Magnetic moments of CrIrSi (Pnma)

The starting structure is that of NbIrGe (Pnma), with Nb replaced by Cr, and Ge replaced by Si.

Method
VASP relaxed the atoms and the lattice in PBE, with PBE PAW potentials (Si, Cr_pv, Ir), a 520 eV cutoff, Gaussian smearing of 0.1 eV and 5×7×4 k-points along the computed cell's own vectors. The spins are collinear and spin–orbit coupling is left out, so no moment has an orbital part. An atom's moment is the part within a sphere round it, so the atoms' moments needn't add up to the cell's. In a test, such moments on V to Ni lay typically 0.2 to 0.4 μB from measured ordered moments. In a test, a search of spin orders like the one below ended with antiparallel spins for three in four known antiferromagnets, and with parallel ones for seven in eight ferromagnets.

Computing times, on virtual CPUs of a shared Intel Xeon server
Method | k-points | Work | Runs | Total CPU time
PBE (VASP) | 5×7×4 | 1 cell of 12 atoms, relaxed | 9 | 2.6 h
A total includes any relaxation, mostly from another method's geometry, and further runs for band edges, spin states, other properties or references, whose cells and meshes can differ.

The PBE formation energy is against the pure elements, each relaxed by the same method, and has no fitted corrections. In a test on known compounds, such values lay typically 0.05 eV per atom from measured enthalpies, and over 0.18 in one case of ten. It doesn't show whether the crystal is stable against other compounds.

Structure
The crystal is orthorhombic (Pnma). Its 12-atom cell in POSCAR format:
CrIrSi
1.0
6.1127 0 0
0 3.8687 0
0 0 7.1103
Si Cr Ir
4 4 4
Direct
0.2358 0.25 0.878
0.7358 0.25 0.622
0.7642 0.75 0.122
0.2642 0.75 0.378
0.5278 0.75 0.8185
0.9722 0.25 0.3185
0.0278 0.75 0.6815
0.4722 0.25 0.1815
0.845 0.25 0.938
0.345 0.25 0.562
0.655 0.75 0.438
0.155 0.75 0.062

Spin moments in μB, in the same order of atoms:
PBE: 0.01 −0.01 −0.01 0.01 2.74 2.74 −2.74 −2.74 −0.02 0.02 −0.02 0.02

Results
Net spin moment of the 12-atom cell: PBE gives 0.00 μB
Formation energy: PBE gives −0.504 eV/atom
Volume: PBE gives 14.01 Å³ per atom

In PBE the state given has antiparallel spins that cancel, and a gap at the computed k-points. Its spins started with sizes of 3 μB on Cr. The crystal was first relaxed from a start with parallel spins, and two other patterns of signs were then tried at that geometry. The lower lay 157 meV per atom of Cr below the first state, so it was relaxed in its turn and is the one given. The first had parallel spins, with a net moment of 11.33 μB for this cell. An order that wasn't tried may lie lower. The relaxation kept the symmetry of the atoms and their starting spins. Any distortions of under 0.02 Å were then averaged out.